Crystal record: Bi2NbTe3 (P-3m1)

This crystal was built from Bi2SbSe3 (P-3m1; itself made from BiSe by substitution) by replacing Se by Te, then replacing Sb by Nb.

How was it computed?
We optimised the atoms and lattice with plane-wave PBEsol in VASP, keeping the symmetry.

Computing times, on virtual CPUs of a shared Intel Xeon server
Method | k-points | One run
PBEsol (VASP) | 9×9×4 | 1.8 min on 1 CPU
One run is the wall time to compute the 6-atom cell from scratch, at fixed geometry with those k-points, plus any analysis of its bands, orbitals and charges, which differs between methods.

A machine-learned potential finds that this structure, once disturbed, distorts and gains at least 289 meV per atom. The density of states is a broadened average over interpolated bands, and can be 20% or more from the value at the Fermi level itself.

Where are the atoms?
The crystal is trigonal (P-3m1). Its primitive cell in extended XYZ format, in Å:
6
Lattice="-2.393 4.1448 0 -2.393 -4.1448 0 0 0 8.5185" pbc="T T T"
Te 0 0 4.259
Te -2.393 -1.382 0.903
Te -2.393 1.382 7.615
Nb 0 0 0
Bi -2.393 -1.382 5.961
Bi -2.393 1.382 2.558

What does the calculation predict?
Formation energy (eV/atom): PBEsol gives 0.183
Volume per atom (Å³): PBEsol gives 28.16
Density of states at E_F (states/eV per atom): PBEsol gives 1.02

It has no band gap in PBEsol. Local-orbital rev-vdW-DF2 in the program CP2K disagrees on the volume per atom, giving 30.97 Å³. Local-orbital vdW-DF in the program SIESTA has no result, as it relaxes the parent to another structure. The machine-learned potential MACE-MPA-0 has no result, as it relaxes the parent to another structure.

What is known of its stability?
At 0 K, local-orbital rev-vdW-DF2 in the program CP2K finds it unstable against strain. In PBEsol it is unstable against its elements.